Relaxed structures: PdSn3

Biaxial strain was applied to PdSn3 in the (100) plane. Positive strain is tensile. The atoms and the rest of the lattice relaxed, so that the only stress is the imposed one.

PdSn3 (Cmce), +1% biaxial strain in the (100) plane, relaxed in r2SCAN (VASP):
{"group": "Cmce", "cell": {"a": 17.181, "b": 6.574, "c": 6.598}, "sites": [["Pd", "8d", 0.0857, 0, 0], ["Sn", "8f", 0, 0.1606, 0.3385], ["Sn", "16g", 0.1675, 0.1683, 0.6705]]}

PdSn3 (Cmce), +1% biaxial strain in the (100) plane, relaxed in PBEsol (GPAW):
{"group": "Cmce", "cell": {"a": 16.942, "b": 6.519, "c": 6.546}, "sites": [["Pd", "8d", 0.0857, 0, 0], ["Sn", "8f", 0, 0.1602, 0.3387], ["Sn", "16g", 0.1678, 0.1684, 0.6672]]}

PdSn3 (Cmce), +2% biaxial strain in the (100) plane, relaxed in r2SCAN (VASP):
{"group": "Cmce", "cell": {"a": 17.044, "b": 6.639, "c": 6.664}, "sites": [["Pd", "8d", 0.0862, 0, 0], ["Sn", "8f", 0, 0.1607, 0.3383], ["Sn", "16g", 0.1671, 0.1671, 0.6692]]}

PdSn3 (Cmce), +2% biaxial strain in the (100) plane, relaxed in PBEsol (GPAW):
{"group": "Cmce", "cell": {"a": 16.815, "b": 6.583, "c": 6.611}, "sites": [["Pd", "8d", 0.0861, 0, 0], ["Sn", "8f", 0, 0.1603, 0.3385], ["Sn", "16g", 0.1674, 0.1676, 0.6661]]}

PdSn3 (Cmce), +3% biaxial strain in the (100) plane, relaxed in r2SCAN (VASP):
{"group": "Cmce", "cell": {"a": 16.913, "b": 6.704, "c": 6.729}, "sites": [["Pd", "8d", 0.0868, 0, 0], ["Sn", "8f", 0, 0.1609, 0.3379], ["Sn", "16g", 0.1668, 0.1661, 0.668]]}

PdSn3 (Cmce), +3% biaxial strain in the (100) plane, relaxed in PBEsol (GPAW):
{"group": "Cmce", "cell": {"a": 16.689, "b": 6.648, "c": 6.676}, "sites": [["Pd", "8d", 0.0867, 0, 0], ["Sn", "8f", 0, 0.1605, 0.3381], ["Sn", "16g", 0.1671, 0.1669, 0.6649]]}

PdSn3 (Cmce), +3% biaxial strain in the (100) plane, other dimensions held, relaxed in r2SCAN (VASP):
{"group": "Cmce", "cell": {"a": 17.326, "b": 6.704, "c": 6.729}, "sites": [["Pd", "8d", 0.0852, 0, 0], ["Sn", "8f", 0, 0.161, 0.3383], ["Sn", "16g", 0.1661, 0.1689, 0.6725]]}

PdSn3 (Cmce), +3% biaxial strain in the (100) plane, other dimensions held, relaxed in PBEsol (GPAW):
{"group": "Cmce", "cell": {"a": 17.077, "b": 6.648, "c": 6.676}, "sites": [["Pd", "8d", 0.0851, 0, 0], ["Sn", "8f", 0, 0.1606, 0.3384], ["Sn", "16g", 0.1665, 0.169, 0.6688]]}
